Relaxed structures: HfZr2Co9

Biaxial strain was applied to HfZr2Co9 in the (0001) plane. Positive strain is tensile. Indices refer to the conventional cell of the ordered crystal (R-3m). The atoms and the rest of the lattice relaxed, so that the only stress is the imposed one.

HfZr2Co9 (R-3m), relaxed in PBEsol:
{"group": "R-3m", "cell": {"a": 4.708, "c": 23.368}, "sites": [["Co", "3b", 0, 0, 0.5], ["Co", "6c", 0, 0, 0.3335], ["Co", "18h", 0.0004, 0.5002, 0.9183], ["Hf", "3a", 0, 0, 0], ["Zr", "6c", 0, 0, 0.1382]]}

HfZr2Co9 (R-3m), -2% biaxial strain in the (0001) plane, relaxed in r2SCAN:
{"group": "R-3m", "cell": {"a": 4.63, "c": 23.849}, "sites": [["Co", "3b", 0, 0, 0.5], ["Co", "6c", 0, 0, 0.3336], ["Co", "18h", 0.0004, 0.5002, 0.919], ["Hf", "3a", 0, 0, 0], ["Zr", "6c", 0, 0, 0.1373]]}

HfZr2Co9 (R-3m), -2% biaxial strain in the (0001) plane, relaxed in PBEsol:
{"group": "R-3m", "cell": {"a": 4.614, "c": 23.71}, "sites": [["Co", "3b", 0, 0, 0.5], ["Co", "6c", 0, 0, 0.3336], ["Co", "18h", 0.0005, 0.5002, 0.9186], ["Hf", "3a", 0, 0, 0], ["Zr", "6c", 0, 0, 0.1377]]}

HfZr2Co9 (R-3m), -1% biaxial strain in the (0001) plane, relaxed in r2SCAN:
{"group": "R-3m", "cell": {"a": 4.678, "c": 23.672}, "sites": [["Co", "3b", 0, 0, 0.5], ["Co", "6c", 0, 0, 0.3336], ["Co", "18h", 0.0003, 0.5002, 0.9188], ["Hf", "3a", 0, 0, 0], ["Zr", "6c", 0, 0, 0.1376]]}

HfZr2Co9 (R-3m), -1% biaxial strain in the (0001) plane, relaxed in PBEsol:
{"group": "R-3m", "cell": {"a": 4.661, "c": 23.537}, "sites": [["Co", "3b", 0, 0, 0.5], ["Co", "6c", 0, 0, 0.3335], ["Co", "18h", 0.0004, 0.5002, 0.9185], ["Hf", "3a", 0, 0, 0], ["Zr", "6c", 0, 0, 0.138]]}

HfZr2Co9 (R-3m), +1% biaxial strain in the (0001) plane, relaxed in r2SCAN:
{"group": "R-3m", "cell": {"a": 4.772, "c": 23.334}, "sites": [["Co", "3b", 0, 0, 0.5], ["Co", "6c", 0, 0, 0.3335], ["Co", "18h", 0.0001, 0.5001, 0.9186], ["Hf", "3a", 0, 0, 0], ["Zr", "6c", 0, 0, 0.1381]]}

HfZr2Co9 (R-3m), +1% biaxial strain in the (0001) plane, relaxed in PBEsol:
{"group": "R-3m", "cell": {"a": 4.755, "c": 23.205}, "sites": [["Co", "3b", 0, 0, 0.5], ["Co", "6c", 0, 0, 0.3335], ["Co", "18h", 0.0004, 0.5002, 0.9182], ["Hf", "3a", 0, 0, 0], ["Zr", "6c", 0, 0, 0.1384]]}

HfZr2Co9 (R-3m), +2% biaxial strain in the (0001) plane, relaxed in r2SCAN:
{"group": "R-3m", "cell": {"a": 4.819, "c": 23.169}, "sites": [["Co", "3b", 0, 0, 0.5], ["Co", "6c", 0, 0, 0.3334], ["Co", "18h", 0.0001, 0.5, 0.9185], ["Hf", "3a", 0, 0, 0], ["Zr", "6c", 0, 0, 0.1383]]}

HfZr2Co9 (R-3m), +2% biaxial strain in the (0001) plane, relaxed in PBEsol:
{"group": "R-3m", "cell": {"a": 4.803, "c": 23.041}, "sites": [["Co", "3b", 0, 0, 0.5], ["Co", "6c", 0, 0, 0.3335], ["Co", "18h", 0.0004, 0.5002, 0.9181], ["Hf", "3a", 0, 0, 0], ["Zr", "6c", 0, 0, 0.1386]]}

HfZr2Co9 (R-3m), +2% biaxial strain in the (0001) plane, other dimensions held, relaxed in r2SCAN:
{"group": "R-3m", "cell": {"a": 4.819, "c": 23.502}, "sites": [["Co", "3b", 0, 0, 0.5], ["Co", "6c", 0, 0, 0.3334], ["Co", "18h", 0.0002, 0.5001, 0.0813], ["Hf", "3a", 0, 0, 0], ["Zr", "6c", 0, 0, 0.1379]]}

HfZr2Co9 (R-3m), +2% biaxial strain in the (0001) plane, other dimensions held, relaxed in PBEsol:
{"group": "R-3m", "cell": {"a": 4.803, "c": 23.369}, "sites": [["Co", "3b", 0, 0, 0.5], ["Co", "6c", 0, 0, 0.3334], ["Co", "18h", 0.0001, 0.5, 0.9183], ["Hf", "3a", 0, 0, 0], ["Zr", "6c", 0, 0, 0.1382]]}
